Relaxed structures: Mg2Cd8S6TeSe3

Hydrostatic pressure was applied to Mg2Cd8S6TeSe3. The atoms and the lattice relaxed at each pressure.

Mg2Cd8S6TeSe3 (Pm), relaxed in r2SCAN (VASP):
{"group": "Pm", "cell": {"a": 7.336, "b": 4.241, "c": 17.447, "beta": 97.97}, "sites": [["Cd", "1a", 0.2031, 0, 0.6032], ["Cd", "1a", 0.5975, 0, 0.7995], ["Cd", "1a", 0.8051, 0, 0.4141], ["Cd", "1a", 0.9966, 0, 0.9878], ["Cd", "1b", 0.1009, 0.5, 0.7964], ["Cd", "1b", 0.3027, 0.5, 0.4069], ["Cd", "1b", 0.4959, 0.5, 0.994], ["Cd", "1b", 0.7001, 0.5, 0.6058], ["Mg", "1a", 0.3824, 0, 0.1981], ["Mg", "1b", 0.9156, 0.5, 0.1936], ["S", "1a", 0.1557, 0, 0.4555], ["S", "1a", 0.5498, 0, 0.6519], ["S", "1a", 0.9479, 0, 0.8414], ["S", "1b", 0.0506, 0.5, 0.6488], ["S", "1b", 0.4476, 0.5, 0.8462], ["S", "1b", 0.6499, 0.5, 0.4584], ["Se", "1a", 0.3455, 0, 0.0495], ["Se", "1b", 0.2523, 0.5, 0.2514], ["Se", "1b", 0.8511, 0.5, 0.0455], ["Te", "1a", 0.7495, 0, 0.2521]]}

Mg2Cd8S6TeSe3 (Pm), at 2 GPa, relaxed in r2SCAN (VASP):
{"group": "Pm", "cell": {"a": 7.252, "b": 4.195, "c": 17.248, "beta": 97.93}, "sites": [["Cd", "1a", 0.2033, 0, 0.603], ["Cd", "1a", 0.5973, 0, 0.7999], ["Cd", "1a", 0.8053, 0, 0.4143], ["Cd", "1a", 0.9964, 0, 0.9872], ["Cd", "1b", 0.1014, 0.5, 0.7961], ["Cd", "1b", 0.3029, 0.5, 0.4067], ["Cd", "1b", 0.4956, 0.5, 0.9944], ["Cd", "1b", 0.6999, 0.5, 0.6061], ["Mg", "1a", 0.3823, 0, 0.1984], ["Mg", "1b", 0.9159, 0.5, 0.1934], ["S", "1a", 0.1559, 0, 0.4552], ["S", "1a", 0.5496, 0, 0.6521], ["S", "1a", 0.948, 0, 0.8407], ["S", "1b", 0.0506, 0.5, 0.6483], ["S", "1b", 0.4476, 0.5, 0.8465], ["S", "1b", 0.6498, 0.5, 0.4584], ["Se", "1a", 0.3449, 0, 0.05], ["Se", "1b", 0.2526, 0.5, 0.2515], ["Se", "1b", 0.8513, 0.5, 0.0455], ["Te", "1a", 0.7496, 0, 0.2521]]}

Mg2Cd8S6TeSe3 (Pm), at 2 GPa, relaxed in PBEsol (GPAW):
{"group": "Pm", "cell": {"a": 7.176, "b": 4.154, "c": 17.112, "beta": 97.89}, "sites": [["Cd", "1a", 0.2032, 0, 0.6036], ["Cd", "1a", 0.5971, 0, 0.7994], ["Cd", "1a", 0.8054, 0, 0.4152], ["Cd", "1a", 0.9957, 0, 0.9858], ["Cd", "1b", 0.1012, 0.5, 0.7958], ["Cd", "1b", 0.3034, 0.5, 0.4087], ["Cd", "1b", 0.4949, 0.5, 0.9929], ["Cd", "1b", 0.7001, 0.5, 0.6064], ["Mg", "1a", 0.3819, 0, 0.1979], ["Mg", "1b", 0.9165, 0.5, 0.1929], ["S", "1a", 0.1558, 0, 0.4562], ["S", "1a", 0.5497, 0, 0.652], ["S", "1a", 0.9476, 0, 0.8398], ["S", "1b", 0.0505, 0.5, 0.6484], ["S", "1b", 0.4474, 0.5, 0.8455], ["S", "1b", 0.6504, 0.5, 0.4591], ["Se", "1a", 0.3443, 0, 0.0484], ["Se", "1b", 0.2541, 0.5, 0.2542], ["Se", "1b", 0.8505, 0.5, 0.0439], ["Te", "1a", 0.7502, 0, 0.2537]]}

Mg2Cd8S6TeSe3 (Pm), at 4 GPa, relaxed in r2SCAN (VASP):
{"group": "Pm", "cell": {"a": 7.179, "b": 4.156, "c": 17.073, "beta": 97.87}, "sites": [["Cd", "1a", 0.2034, 0, 0.6028], ["Cd", "1a", 0.5968, 0, 0.8004], ["Cd", "1a", 0.8053, 0, 0.4144], ["Cd", "1a", 0.9959, 0, 0.9864], ["Cd", "1b", 0.1019, 0.5, 0.7957], ["Cd", "1b", 0.3032, 0.5, 0.4067], ["Cd", "1b", 0.4953, 0.5, 0.9951], ["Cd", "1b", 0.6997, 0.5, 0.6065], ["Mg", "1a", 0.3824, 0, 0.1987], ["Mg", "1b", 0.9166, 0.5, 0.1932], ["S", "1a", 0.1561, 0, 0.4548], ["S", "1a", 0.5494, 0, 0.6524], ["S", "1a", 0.9479, 0, 0.8398], ["S", "1b", 0.0506, 0.5, 0.6478], ["S", "1b", 0.4474, 0.5, 0.8469], ["S", "1b", 0.6498, 0.5, 0.4585], ["Se", "1a", 0.344, 0, 0.0506], ["Se", "1b", 0.2531, 0.5, 0.2517], ["Se", "1b", 0.8515, 0.5, 0.0454], ["Te", "1a", 0.7498, 0, 0.252]]}

Mg2Cd8S6TeSe3 (Pm), at 4 GPa, relaxed in PBEsol (GPAW):
{"group": "Pm", "cell": {"a": 7.104, "b": 4.116, "c": 16.94, "beta": 97.82}, "sites": [["Cd", "1a", 0.2032, 0, 0.6034], ["Cd", "1a", 0.5965, 0, 0.7998], ["Cd", "1a", 0.8052, 0, 0.4151], ["Cd", "1a", 0.9948, 0, 0.9849], ["Cd", "1b", 0.102, 0.5, 0.7956], ["Cd", "1b", 0.3037, 0.5, 0.4088], ["Cd", "1b", 0.4946, 0.5, 0.9937], ["Cd", "1b", 0.7, 0.5, 0.6068], ["Mg", "1a", 0.3818, 0, 0.1982], ["Mg", "1b", 0.9178, 0.5, 0.1927], ["S", "1a", 0.1556, 0, 0.4559], ["S", "1a", 0.5494, 0, 0.6522], ["S", "1a", 0.9474, 0, 0.8388], ["S", "1b", 0.0506, 0.5, 0.648], ["S", "1b", 0.4475, 0.5, 0.8461], ["S", "1b", 0.6506, 0.5, 0.4592], ["Se", "1a", 0.343, 0, 0.0489], ["Se", "1b", 0.255, 0.5, 0.2545], ["Se", "1b", 0.8508, 0.5, 0.0439], ["Te", "1a", 0.7505, 0, 0.2534]]}

Mg2Cd8S6TeSe3 (Pm), at 6 GPa, relaxed in r2SCAN (VASP):
{"group": "Pm", "cell": {"a": 7.112, "b": 4.123, "c": 16.913, "beta": 97.76}, "sites": [["Cd", "1a", 0.2036, 0, 0.6025], ["Cd", "1a", 0.5955, 0, 0.801], ["Cd", "1a", 0.8053, 0, 0.4144], ["Cd", "1a", 0.9946, 0, 0.9853], ["Cd", "1b", 0.1024, 0.5, 0.7953], ["Cd", "1b", 0.304, 0.5, 0.4068], ["Cd", "1b", 0.4947, 0.5, 0.9961], ["Cd", "1b", 0.6995, 0.5, 0.607], ["Mg", "1a", 0.383, 0, 0.1991], ["Mg", "1b", 0.9183, 0.5, 0.193], ["S", "1a", 0.1563, 0, 0.4544], ["S", "1a", 0.5491, 0, 0.6527], ["S", "1a", 0.9472, 0, 0.8387], ["S", "1b", 0.0506, 0.5, 0.6472], ["S", "1b", 0.447, 0.5, 0.8476], ["S", "1b", 0.6503, 0.5, 0.4588], ["Se", "1a", 0.342, 0, 0.051], ["Se", "1b", 0.2544, 0.5, 0.252], ["Se", "1b", 0.8515, 0.5, 0.0452], ["Te", "1a", 0.7508, 0, 0.2518]]}

Mg2Cd8S6TeSe3 (Pm), at 6 GPa, relaxed in PBEsol (GPAW):
{"group": "Pm", "cell": {"a": 7.036, "b": 4.086, "c": 16.776, "beta": 97.62}, "sites": [["Cd", "1a", 0.203, 0, 0.603], ["Cd", "1a", 0.5951, 0, 0.8004], ["Cd", "1a", 0.8049, 0, 0.4146], ["Cd", "1a", 0.9916, 0, 0.9832], ["Cd", "1b", 0.1038, 0.5, 0.7953], ["Cd", "1b", 0.305, 0.5, 0.4095], ["Cd", "1b", 0.4933, 0.5, 0.9954], ["Cd", "1b", 0.7, 0.5, 0.6075], ["Mg", "1a", 0.3824, 0, 0.1985], ["Mg", "1b", 0.9211, 0.5, 0.1925], ["S", "1a", 0.1555, 0, 0.4553], ["S", "1a", 0.5487, 0, 0.6524], ["S", "1a", 0.9469, 0, 0.8371], ["S", "1b", 0.0508, 0.5, 0.6475], ["S", "1b", 0.4479, 0.5, 0.8473], ["S", "1b", 0.6516, 0.5, 0.4595], ["Se", "1a", 0.3388, 0, 0.0494], ["Se", "1b", 0.2574, 0.5, 0.2552], ["Se", "1b", 0.8504, 0.5, 0.0438], ["Te", "1a", 0.7518, 0, 0.2526]]}
